Relaxed structures: CdGe2SiTe5

Biaxial strain was applied to CdGe2SiTe5 in the (0001) plane. Positive strain is tensile. Indices refer to the conventional cell of the ordered crystal (P3m1). The atoms and the rest of the lattice relaxed, so that the only stress is the imposed one.

CdGe2SiTe5 (P3m1), -0.8% biaxial strain in the (0001) plane, relaxed in rev-vdW-DF2 (VASP):
{"group": "P3m1", "cell": {"a": 4.101, "c": 16.709}, "sites": [["Cd", "1a", 0, 0, 0.3265], ["Ge", "1b", "1/3", "2/3", 0.1037], ["Ge", "1c", "2/3", "1/3", 0.8884], ["Si", "1a", 0, 0, 0.6766], ["Te", "1a", 0, 0, 0.9971], ["Te", "1b", "1/3", "2/3", 0.4241], ["Te", "1b", "1/3", "2/3", 0.7878], ["Te", "1c", "2/3", "1/3", 0.2053], ["Te", "1c", "2/3", "1/3", 0.5905]]}

CdGe2SiTe5 (P3m1), -1.6% biaxial strain in the (0001) plane, relaxed in rev-vdW-DF2 (VASP):
{"group": "P3m1", "cell": {"a": 4.068, "c": 16.932}, "sites": [["Cd", "1a", 0, 0, 0.3249], ["Ge", "1b", "1/3", "2/3", 0.1034], ["Ge", "1c", "2/3", "1/3", 0.8889], ["Si", "1a", 0, 0, 0.6782], ["Te", "1a", 0, 0, 0.9968], ["Te", "1b", "1/3", "2/3", 0.4227], ["Te", "1b", "1/3", "2/3", 0.7883], ["Te", "1c", "2/3", "1/3", 0.2041], ["Te", "1c", "2/3", "1/3", 0.5926]]}

CdGe2SiTe5 (P3m1), -2.4% biaxial strain in the (0001) plane, relaxed in rev-vdW-DF2 (VASP):
{"group": "P3m1", "cell": {"a": 4.035, "c": 17.14}, "sites": [["Cd", "1a", 0, 0, 0.3239], ["Ge", "1b", "1/3", "2/3", 0.1033], ["Ge", "1c", "2/3", "1/3", 0.8893], ["Si", "1a", 0, 0, 0.6794], ["Te", "1a", 0, 0, 0.9963], ["Te", "1b", "1/3", "2/3", 0.4218], ["Te", "1b", "1/3", "2/3", 0.7887], ["Te", "1c", "2/3", "1/3", 0.2033], ["Te", "1c", "2/3", "1/3", 0.5941]]}

CdGe2SiTe5 (P3m1), -2.4% biaxial strain in the (0001) plane, other dimensions held, relaxed in rev-vdW-DF2 (VASP):
{"group": "P3m1", "cell": {"a": 4.035, "c": 16.458}, "sites": [["Cd", "1a", 0, 0, 0.3274], ["Ge", "1b", "1/3", "2/3", 0.1041], ["Ge", "1c", "2/3", "1/3", 0.8878], ["Si", "1a", 0, 0, 0.6751], ["Te", "1a", 0, 0, 0.9971], ["Te", "1b", "1/3", "2/3", 0.4283], ["Te", "1b", "1/3", "2/3", 0.7856], ["Te", "1c", "2/3", "1/3", 0.2075], ["Te", "1c", "2/3", "1/3", 0.5871]]}
